Relaxed structures: ZrNi5

In ZrNi5, one Zr atom in 4 was replaced by Ti or Nb. All runs used one cell of 24 atoms, in which the atoms and the lattice relaxed.

Ti substituting for Zr in ZrNi5 (F-43m), 1 in 4, spin-polarized, relaxed in PBE (VASP):
{"group": "P-43m", "cell": {"a": 6.671}, "sites": [["Ni", "4e", 0.2442, 0.2442, 0.7558], ["Ni", "4e", 0.3756, 0.3756, 0.3756], ["Ni", "12i", 0.1225, 0.1225, 0.3728], ["Ti", "1a", 0, 0, 0], ["Zr", "3c", 0, 0.5, 0.5]]}
